Relaxed structures: In3GaAs4

In In3GaAs4, one In atom in 12 (site 2 of 2) was replaced by Al, Si or Pb. All runs used one cell of 32 atoms, in which the atoms and the lattice relaxed.

In3GaAs4 (Pmm2), relaxed in HSEsol+SOC:
{"group": "Pmm2", "cell": {"a": 4.194, "b": 8.402, "c": 5.948}, "sites": [["As", "1c", 0.5, 0, 0.5094], ["As", "1d", 0.5, 0.5, 0.4728], ["As", "2g", 0, 0.2619, 0.0099], ["Ga", "1b", 0, 0.5, 0.2475], ["In", "1a", 0, 0, 0.2511], ["In", "2h", 0.5, 0.2587, 0.7497]]}

Al substituting for In (site 2 of 2) in In3GaAs4 (Pmm2), 1 in 12, relaxed in r2SCAN:
{"group": "Fmm2", "cell": {"a": 16.858, "b": 16.877, "c": 11.963}, "sites": [["Al", "4a", 0, 0, 0.3731], ["As", "8c", 0, 0.124, 0.488], ["As", "8c", 0, 0.1326, 0.9945], ["As", "8d", 0.118, 0, 0.2518], ["As", "8d", 0.1262, 0, 0.746], ["As", "16e", 0.1247, 0.2494, 0.7633], ["As", "16e", 0.2495, 0.1309, 0.996], ["Ga", "8b", 0.25, 0.25, 0.3766], ["Ga", "8c", 0, 0.2475, 0.376], ["In", "4a", 0, 0, 0.8746], ["In", "8d", 0.2476, 0, 0.3745], ["In", "16e", 0.1237, 0.1284, 0.6232], ["In", "16e", 0.124, 0.1285, 0.127]]}

Al substituting for In (site 2 of 2) in In3GaAs4 (Pmm2), 1 in 12, relaxed in PBEsol:
{"group": "Fmm2", "cell": {"a": 16.808, "b": 16.835, "c": 11.935}, "sites": [["Al", "4a", 0, 0, 0.3735], ["As", "8c", 0, 0.1242, 0.4882], ["As", "8c", 0, 0.1324, 0.9944], ["As", "8d", 0.1182, 0, 0.2517], ["As", "8d", 0.1262, 0, 0.746], ["As", "16e", 0.1248, 0.2493, 0.7631], ["As", "16e", 0.2495, 0.1308, 0.996], ["Ga", "8b", 0.25, 0.25, 0.3764], ["Ga", "8c", 0, 0.2477, 0.3758], ["In", "4a", 0, 0, 0.8747], ["In", "8d", 0.2477, 0, 0.3747], ["In", "16e", 0.1237, 0.1285, 0.6232], ["In", "16e", 0.124, 0.1285, 0.127]]}

Al substituting for In (site 2 of 2) in In3GaAs4 (Pmm2), 1 in 12, relaxed in HSE06:
{"group": "Fmm2", "cell": {"a": 16.873, "b": 16.891, "c": 11.969}, "sites": [["Al", "4a", 0, 0, 0.3733], ["As", "8c", 0, 0.124, 0.4884], ["As", "8c", 0, 0.1323, 0.9947], ["As", "8d", 0.1182, 0, 0.252], ["As", "8d", 0.1262, 0, 0.7462], ["As", "16e", 0.1248, 0.2493, 0.7626], ["As", "16e", 0.2495, 0.1307, 0.9962], ["Ga", "8b", 0.25, 0.25, 0.3765], ["Ga", "8c", 0, 0.2476, 0.3758], ["In", "4a", 0, 0, 0.8746], ["In", "8d", 0.2477, 0, 0.3746], ["In", "16e", 0.1238, 0.1282, 0.6232], ["In", "16e", 0.124, 0.1283, 0.127]]}

Al substituting for In (site 2 of 2) in In3GaAs4 (Pmm2), 1 in 12, relaxed in HSEsol+SOC:
{"group": "Fmm2", "cell": {"a": 16.704, "b": 16.724, "c": 11.85}, "sites": [["Al", "4a", 0, 0, 0.3735], ["As", "8c", 0, 0.1243, 0.4886], ["As", "8c", 0, 0.1322, 0.9947], ["As", "8d", 0.1185, 0, 0.2517], ["As", "8d", 0.1261, 0, 0.7462], ["As", "16e", 0.1248, 0.2494, 0.7627], ["As", "16e", 0.2495, 0.1307, 0.9961], ["Ga", "8b", 0.25, 0.25, 0.3762], ["Ga", "8c", 0, 0.2478, 0.3758], ["In", "4a", 0, 0, 0.8748], ["In", "8d", 0.2478, 0, 0.3747], ["In", "16e", 0.1238, 0.1283, 0.6233], ["In", "16e", 0.1241, 0.1283, 0.1269]]}

Si substituting for In (site 2 of 2) in In3GaAs4 (Pmm2), 1 in 12, relaxed in r2SCAN:
{"group": "Fmm2", "cell": {"a": 16.871, "b": 16.916, "c": 11.981}, "sites": [["As", "8c", 0, 0.1211, 0.4851], ["As", "8c", 0, 0.134, 0.9933], ["As", "8d", 0.1151, 0, 0.2544], ["As", "8d", 0.1272, 0, 0.7473], ["As", "16e", 0.1247, 0.2485, 0.7624], ["As", "16e", 0.2488, 0.1309, 0.9969], ["Ga", "8b", 0.25, 0.25, 0.3764], ["Ga", "8c", 0, 0.2468, 0.373], ["In", "4a", 0, 0, 0.8755], ["In", "8d", 0.2469, 0, 0.3775], ["In", "16e", 0.1225, 0.1297, 0.1274], ["In", "16e", 0.1245, 0.127, 0.6229], ["Si", "4a", 0, 0, 0.3725]]}

Si substituting for In (site 2 of 2) in In3GaAs4 (Pmm2), 1 in 12, relaxed in PBEsol:
{"group": "Fmm2", "cell": {"a": 16.824, "b": 16.858, "c": 11.941}, "sites": [["As", "8c", 0, 0.121, 0.4853], ["As", "8c", 0, 0.1339, 0.9931], ["As", "8d", 0.1153, 0, 0.2543], ["As", "8d", 0.1273, 0, 0.7476], ["As", "16e", 0.1247, 0.2483, 0.7623], ["As", "16e", 0.2486, 0.1309, 0.997], ["Ga", "8b", 0.25, 0.25, 0.3762], ["Ga", "8c", 0, 0.2466, 0.3727], ["In", "4a", 0, 0, 0.8755], ["In", "8d", 0.2468, 0, 0.3777], ["In", "16e", 0.1224, 0.1297, 0.1275], ["In", "16e", 0.1245, 0.1268, 0.6227], ["Si", "4a", 0, 0, 0.3726]]}

Si substituting for In (site 2 of 2) in In3GaAs4 (Pmm2), 1 in 12, relaxed in HSE06:
{"group": "Fmm2", "cell": {"a": 16.914, "b": 16.917, "c": 11.993}, "sites": [["As", "8c", 0, 0.1208, 0.4854], ["As", "8c", 0, 0.1336, 0.9938], ["As", "8d", 0.115, 0, 0.2551], ["As", "8d", 0.1272, 0, 0.7476], ["As", "16e", 0.1246, 0.2486, 0.7618], ["As", "16e", 0.2488, 0.1307, 0.9972], ["Ga", "8b", 0.25, 0.25, 0.376], ["Ga", "8c", 0, 0.2469, 0.3726], ["In", "4a", 0, 0, 0.8753], ["In", "8d", 0.247, 0, 0.3775], ["In", "16e", 0.1225, 0.1294, 0.1272], ["In", "16e", 0.1245, 0.1268, 0.6227], ["Si", "4a", 0, 0, 0.3728]]}

Pb substituting for In (site 2 of 2) in In3GaAs4 (Pmm2), 1 in 12, relaxed in r2SCAN:
{"group": "Fmm2", "cell": {"a": 16.984, "b": 17.108, "c": 12.059}, "sites": [["As", "8c", 0, 0.1297, 0.9946], ["As", "8c", 0, 0.1394, 0.5011], ["As", "8d", 0.1243, 0, 0.7437], ["As", "8d", 0.1297, 0, 0.2393], ["As", "16e", 0.1254, 0.2496, 0.2647], ["As", "16e", 0.2499, 0.1313, 0.4937], ["Ga", "8b", 0.25, 0.25, 0.3769], ["Ga", "8c", 0, 0.2471, 0.8761], ["In", "4a", 0, 0, 0.8739], ["In", "8d", 0.2485, 0, 0.8742], ["In", "16e", 0.1253, 0.1307, 0.1239], ["In", "16e", 0.1265, 0.1304, 0.6268], ["Pb", "4a", 0, 0, 0.3778]]}

Pb substituting for In (site 2 of 2) in In3GaAs4 (Pmm2), 1 in 12, relaxed in PBEsol:
{"group": "Fmm2", "cell": {"a": 16.941, "b": 17.034, "c": 12.021}, "sites": [["As", "8c", 0, 0.1299, 0.9946], ["As", "8c", 0, 0.1383, 0.5007], ["As", "8d", 0.1244, 0, 0.7442], ["As", "8d", 0.1298, 0, 0.2396], ["As", "16e", 0.1254, 0.2497, 0.2647], ["As", "16e", 0.2499, 0.1312, 0.494], ["Ga", "8b", 0.25, 0.25, 0.3766], ["Ga", "8c", 0, 0.2475, 0.8756], ["In", "4a", 0, 0, 0.8741], ["In", "8d", 0.2485, 0, 0.8748], ["In", "16e", 0.1252, 0.1308, 0.1238], ["In", "16e", 0.1265, 0.1302, 0.6267], ["Pb", "4a", 0, 0, 0.3767]]}

Pb substituting for In (site 2 of 2) in In3GaAs4 (Pmm2), 1 in 12, relaxed in HSE06:
{"group": "Fmm2", "cell": {"a": 16.993, "b": 17.123, "c": 12.064}, "sites": [["As", "8c", 0, 0.1295, 0.9949], ["As", "8c", 0, 0.1391, 0.5007], ["As", "8d", 0.1243, 0, 0.7438], ["As", "8d", 0.1291, 0, 0.2402], ["As", "16e", 0.1254, 0.2496, 0.264], ["As", "16e", 0.2499, 0.1309, 0.494], ["Ga", "8b", 0.25, 0.25, 0.3769], ["Ga", "8c", 0, 0.247, 0.8759], ["In", "4a", 0, 0, 0.874], ["In", "8d", 0.2485, 0, 0.8741], ["In", "16e", 0.1253, 0.1303, 0.124], ["In", "16e", 0.1263, 0.1303, 0.6266], ["Pb", "4a", 0, 0, 0.3785]]}
